Computed properties of Mn3Fe3Ni2 (P4mm)

This crystal was built from Mn3Co3Ni2 (P4mm; itself made from Fe3Pt by substitution) by replacing Co by Fe. The last PBEsol run on this cell left a force of 0.49 eV/Å and a stress of 1.6 GPa, so it isn't at rest in the electronic state that this run found.

The geometry is from PBEsol (VASP, 500 eV cutoff) under symmetry constraints. Single-point runs followed with LDA (Quantum ESPRESSO). Values from the machine-learned potential SevenNet-0 follow a separate relaxation.

Computing times, on virtual CPUs of a shared server
Method | k-points | One run
PBEsol (VASP) | 10×10×5 | not given
LDA (Quantum ESPRESSO) | 10×10×5 | 4.2 min on 8 CPUs
SevenNet-0 | n/a | under 1 s on 1 CPU
One run is the wall time to compute the 8-atom cell from scratch, at fixed geometry with those k-points, plus any analysis of its bands, orbitals and charges, which differs between methods.

The density of states is a broadened average over interpolated bands, and can be 20% or more from the value at the Fermi level itself. The formation energy's elemental references include antiferromagnetic fcc Mn. The spins were started parallel, and another order may lie lower.

{"space_group": "P4mm (No. 99)", "abc_angstrom": [3.453, 3.453, 6.995], "angles": [90, 90, 90], "sites": [["Mn", "1b", 0.5, 0.5, 0.0022], ["Mn", "2c", 0, 0.5, 0.2543], ["Fe", "1b", 0.5, 0.5, 0.4916], ["Fe", "2c", 0, 0.5, 0.7483], ["Ni", "1a", 0, 0, 0.0045], ["Ni", "1a", 0, 0, 0.4966]]}

Property | Method and value
Formation energy (eV/atom) | SevenNet-0 gives 0.031
Spin moment per atom (μB) | LDA gives 0.60
Volume per atom (Å³) | SevenNet-0 gives 10.82
Bulk modulus (GPa) | SevenNet-0 gives 265
Density of states at E_F (states/eV per atom) | LDA gives 1.34

The force field MEAM disagrees on the bulk modulus, giving 158 GPa. Local-orbital PBE in the program CP2K has no result, as it didn't converge within the allowed steps.

At 0 K, SevenNet-0 finds no imaginary vibration in a supercell of 32 atoms.